Relaxed structures: Ga3AlAs2Sb2

In Ga3AlAs2Sb2, one Al atom in 4 was replaced by Be or B. All runs used one cell of 32 atoms, in which the atoms and the lattice relaxed.

Be substituting for Al in Ga3AlAs2Sb2 (Cmm2), 1 in 4, relaxed in r2SCAN:
{"group": "Fmm2", "cell": {"a": 16.587, "b": 16.593, "c": 11.775}, "sites": [["Al", "4a", 0, 0, 0.7616], ["Al", "8b", 0.25, 0.25, 0.2615], ["As", "8c", 0, 0.118, 0.3667], ["As", "8c", 0, 0.1265, 0.8753], ["As", "16e", 0.2499, 0.1237, 0.8757], ["Be", "4a", 0, 0, 0.2622], ["Ga", "8c", 0, 0.2469, 0.2591], ["Ga", "8d", 0.247, 0, 0.2555], ["Ga", "16e", 0.1224, 0.1243, 0.4879], ["Ga", "16e", 0.1247, 0.1225, 0.994], ["Sb", "8d", 0.1156, 0, 0.1331], ["Sb", "8d", 0.1254, 0, 0.6243], ["Sb", "16e", 0.1251, 0.2495, 0.6237]]}

Be substituting for Al in Ga3AlAs2Sb2 (Cmm2), 1 in 4, relaxed in PBEsol:
{"group": "Fmm2", "cell": {"a": 16.537, "b": 16.545, "c": 11.738}, "sites": [["Al", "4a", 0, 0, 0.762], ["Al", "8b", 0.25, 0.25, 0.2619], ["As", "8c", 0, 0.1173, 0.3658], ["As", "8c", 0, 0.127, 0.8755], ["As", "16e", 0.2499, 0.1233, 0.876], ["Be", "4a", 0, 0, 0.2624], ["Ga", "8c", 0, 0.2467, 0.259], ["Ga", "8d", 0.2468, 0, 0.255], ["Ga", "16e", 0.1222, 0.1242, 0.4875], ["Ga", "16e", 0.1247, 0.1223, 0.9942], ["Sb", "8d", 0.1148, 0, 0.1338], ["Sb", "8d", 0.1253, 0, 0.6243], ["Sb", "16e", 0.1251, 0.2494, 0.6235]]}

B substituting for Al in Ga3AlAs2Sb2 (Cmm2), 1 in 4, relaxed in r2SCAN:
{"group": "Fmm2", "cell": {"a": 16.534, "b": 16.56, "c": 11.716}, "sites": [["Al", "4a", 0, 0, 0.2387], ["Al", "8b", 0.25, 0.25, 0.2389], ["As", "8d", 0.1101, 0, 0.6386], ["As", "8d", 0.1282, 0, 0.1259], ["As", "16e", 0.1237, 0.2484, 0.1225], ["B", "4a", 0, 0, 0.742], ["Ga", "8c", 0, 0.2459, 0.7409], ["Ga", "8d", 0.2441, 0, 0.7445], ["Ga", "16e", 0.1213, 0.1232, 0.5137], ["Ga", "16e", 0.1233, 0.1221, 0.0039], ["Sb", "8c", 0, 0.1122, 0.8612], ["Sb", "8c", 0, 0.1271, 0.3734], ["Sb", "16e", 0.2477, 0.125, 0.378]]}

B substituting for Al in Ga3AlAs2Sb2 (Cmm2), 1 in 4, relaxed in PBEsol:
{"group": "Fmm2", "cell": {"a": 16.49, "b": 16.512, "c": 11.679}, "sites": [["Al", "4a", 0, 0, 0.2381], ["Al", "8b", 0.25, 0.25, 0.2385], ["As", "8d", 0.1094, 0, 0.6394], ["As", "8d", 0.1289, 0, 0.1261], ["As", "16e", 0.1234, 0.2483, 0.1222], ["B", "4a", 0, 0, 0.7417], ["Ga", "8c", 0, 0.2457, 0.741], ["Ga", "8d", 0.2435, 0, 0.7447], ["Ga", "16e", 0.121, 0.123, 0.5142], ["Ga", "16e", 0.1232, 0.122, 0.0037], ["Sb", "8c", 0, 0.1116, 0.8606], ["Sb", "8c", 0, 0.1271, 0.3731], ["Sb", "16e", 0.2475, 0.1251, 0.3782]]}
